Relaxed structures: Sc2BiO

One point defect at a time was put into Sc2BiO: O vacancy; Sc vacancy (10-fold site); O interstitial. The perfect cell has 32 atoms. Its lattice was held, and the atoms relaxed.

Sc2BiO (P4/nmm), relaxed in PBEsol:
{"group": "P4/nmm", "origin": 2, "cell": {"a": 4.191, "c": 8.311}, "sites": [["Bi", "2c", 0.25, 0.25, 0.6876], ["O", "2c", 0.25, 0.25, 0.0666], ["Sc", "2a", 0.25, 0.75, 0], ["Sc", "2c", 0.25, 0.25, 0.3257]]}

Sc2BiO (P4/nmm), relaxed in r2SCAN+D3(BJ)-ATM:
{"group": "P4/nmm", "origin": 2, "cell": {"a": 4.207, "c": 8.369}, "sites": [["Bi", "2c", 0.25, 0.25, 0.6871], ["O", "2c", 0.25, 0.25, 0.0675], ["Sc", "2a", 0.25, 0.75, 0], ["Sc", "2c", 0.25, 0.25, 0.3268]]}

A neutral O vacancy in Sc2BiO (P4/nmm), 32-atom cell, relaxed in r2SCAN:
{"group": "I4mm", "cell": {"a": 8.446, "c": 16.823}, "sites": [["Bi", "2a", 0, 0, 0.343], ["Bi", "2a", 0, 0, 0.8541], ["Bi", "4b", 0, 0.5, 0.3431], ["Bi", "8c", 0.2486, 0.2486, 0.1548], ["O", "2a", 0, 0, 0.5345], ["O", "4b", 0, 0.5, 0.0333], ["O", "8c", 0.25, 0.25, 0.9658], ["Sc", "2a", 0, 0, 0.1636], ["Sc", "2a", 0, 0, 0.6637], ["Sc", "4b", 0, 0.5, 0.1634], ["Sc", "8c", 0.249, 0.249, 0.3366], ["Sc", "8d", 0, 0.2486, 0.4997], ["Sc", "8d", 0, 0.2551, 0.0002]]}

A neutral O vacancy in Sc2BiO (P4/nmm), 32-atom cell, relaxed in PBEsol:
{"group": "I4mm", "cell": {"a": 8.383, "c": 16.623}, "sites": [["Bi", "2a", 0, 0, 0.3437], ["Bi", "2a", 0, 0, 0.8543], ["Bi", "4b", 0, 0.5, 0.3435], ["Bi", "8c", 0.2481, 0.2481, 0.1541], ["O", "2a", 0, 0, 0.5345], ["O", "4b", 0, 0.5, 0.0328], ["O", "8c", 0.2496, 0.2496, 0.9661], ["Sc", "2a", 0, 0, 0.1643], ["Sc", "2a", 0, 0, 0.6643], ["Sc", "4b", 0, 0.5, 0.1635], ["Sc", "8c", 0.2494, 0.2494, 0.3365], ["Sc", "8d", 0, 0.2485, 0.4997], ["Sc", "8d", 0, 0.2556, 0.0001]]}

A neutral O vacancy in Sc2BiO (P4/nmm), 32-atom cell, relaxed in r2SCAN+D3(BJ)-ATM:
{"group": "I4mm", "cell": {"a": 8.415, "c": 16.738}, "sites": [["Bi", "2a", 0, 0, 0.3432], ["Bi", "2a", 0, 0, 0.8541], ["Bi", "4b", 0, 0.5, 0.3433], ["Bi", "8c", 0.2486, 0.2486, 0.1545], ["O", "2a", 0, 0, 0.5347], ["O", "4b", 0, 0.5, 0.0336], ["O", "8c", 0.2499, 0.2499, 0.9656], ["Sc", "2a", 0, 0, 0.1638], ["Sc", "2a", 0, 0, 0.6644], ["Sc", "4b", 0, 0.5, 0.164], ["Sc", "8c", 0.2491, 0.2491, 0.336], ["Sc", "8d", 0, 0.2487, 0.4997], ["Sc", "8d", 0, 0.2548, 0.0003]]}

A neutral Sc vacancy (10-fold site) in Sc2BiO (P4/nmm), 32-atom cell, relaxed in r2SCAN:
{"group": "I4mm", "cell": {"a": 8.446, "c": 16.823}, "sites": [["Bi", "2a", 0, 0, 0.3378], ["Bi", "2a", 0, 0, 0.8375], ["Bi", "4b", 0, 0.5, 0.3436], ["Bi", "8c", 0.2426, 0.2426, 0.1556], ["O", "2a", 0, 0, 0.0224], ["O", "2a", 0, 0, 0.5328], ["O", "4b", 0, 0.5, 0.0343], ["O", "8c", 0.2485, 0.2485, 0.9663], ["Sc", "2a", 0, 0, 0.6591], ["Sc", "4b", 0, 0.5, 0.1624], ["Sc", "8c", 0.2497, 0.2497, 0.8385], ["Sc", "8d", 0, 0.2465, 0.0057], ["Sc", "8d", 0, 0.2497, 0.5006]]}

A neutral Sc vacancy (10-fold site) in Sc2BiO (P4/nmm), 32-atom cell, relaxed in PBEsol:
{"group": "I4mm", "cell": {"a": 8.383, "c": 16.623}, "sites": [["Bi", "2a", 0, 0, 0.335], ["Bi", "2a", 0, 0, 0.8387], ["Bi", "4b", 0, 0.5, 0.3441], ["Bi", "8c", 0.2411, 0.2411, 0.1558], ["O", "2a", 0, 0, 0.0232], ["O", "2a", 0, 0, 0.5324], ["O", "4b", 0, 0.5, 0.0339], ["O", "8c", 0.249, 0.249, 0.9668], ["Sc", "2a", 0, 0, 0.6594], ["Sc", "4b", 0, 0.5, 0.1623], ["Sc", "8c", 0.2496, 0.2496, 0.8386], ["Sc", "8d", 0, 0.2468, 0.0049], ["Sc", "8d", 0, 0.2499, 0.5008]]}

A neutral Sc vacancy (10-fold site) in Sc2BiO (P4/nmm), 32-atom cell, relaxed in r2SCAN+D3(BJ)-ATM:
{"group": "I4mm", "cell": {"a": 8.415, "c": 16.738}, "sites": [["Bi", "2a", 0, 0, 0.3371], ["Bi", "2a", 0, 0, 0.838], ["Bi", "4b", 0, 0.5, 0.3439], ["Bi", "8c", 0.2423, 0.2423, 0.1556], ["O", "2a", 0, 0, 0.0231], ["O", "2a", 0, 0, 0.5328], ["O", "4b", 0, 0.5, 0.0345], ["O", "8c", 0.2486, 0.2486, 0.9662], ["Sc", "2a", 0, 0, 0.6596], ["Sc", "4b", 0, 0.5, 0.163], ["Sc", "8c", 0.2497, 0.2497, 0.8379], ["Sc", "8d", 0, 0.2466, 0.0056], ["Sc", "8d", 0, 0.2497, 0.5006]]}

A neutral O interstitial in Sc2BiO (P4/nmm), 32-atom cell, relaxed in r2SCAN:
{"group": "I-4m2", "cell": {"a": 8.446, "c": 16.823}, "sites": [["Bi", "8i", 0, 0.2178, 0.352], ["Bi", "8i", 0, 0.231, 0.8423], ["O", "2c", 0, 0.5, 0.25], ["O", "8i", 0, 0.2551, 0.0373], ["O", "8i", 0, 0.2621, 0.5342], ["Sc", "2a", 0, 0, 0], ["Sc", "2b", 0, 0, 0.5], ["Sc", "4f", 0, 0.5, 0.0048], ["Sc", "8g", 0.248, 0.248, 0], ["Sc", "8i", 0, 0.2748, 0.6612], ["Sc", "8i", 0, 0.2969, 0.1737]]}

A neutral O interstitial in Sc2BiO (P4/nmm), 32-atom cell, relaxed in PBEsol:
{"group": "I-4m2", "cell": {"a": 8.383, "c": 16.623}, "sites": [["Bi", "8i", 0, 0.2167, 0.3516], ["Bi", "8i", 0, 0.2288, 0.8426], ["O", "2c", 0, 0.5, 0.25], ["O", "8i", 0, 0.2543, 0.0374], ["O", "8i", 0, 0.2609, 0.5336], ["Sc", "2a", 0, 0, 0], ["Sc", "2b", 0, 0, 0.5], ["Sc", "4f", 0, 0.5, 0.0046], ["Sc", "8g", 0.2483, 0.2483, 0], ["Sc", "8i", 0, 0.2772, 0.6614], ["Sc", "8i", 0, 0.2963, 0.1732]]}

A neutral O interstitial in Sc2BiO (P4/nmm), 32-atom cell, relaxed in r2SCAN+D3(BJ)-ATM:
{"group": "I-4m2", "cell": {"a": 8.415, "c": 16.738}, "sites": [["Bi", "8i", 0, 0.2179, 0.352], ["Bi", "8i", 0, 0.2308, 0.8425], ["O", "2c", 0, 0.5, 0.25], ["O", "8i", 0, 0.2548, 0.0376], ["O", "8i", 0, 0.2617, 0.5342], ["Sc", "2a", 0, 0, 0], ["Sc", "2b", 0, 0, 0.5], ["Sc", "4f", 0, 0.5, 0.0047], ["Sc", "8g", 0.2481, 0.2481, 0], ["Sc", "8i", 0, 0.2747, 0.6618], ["Sc", "8i", 0, 0.296, 0.1737]]}
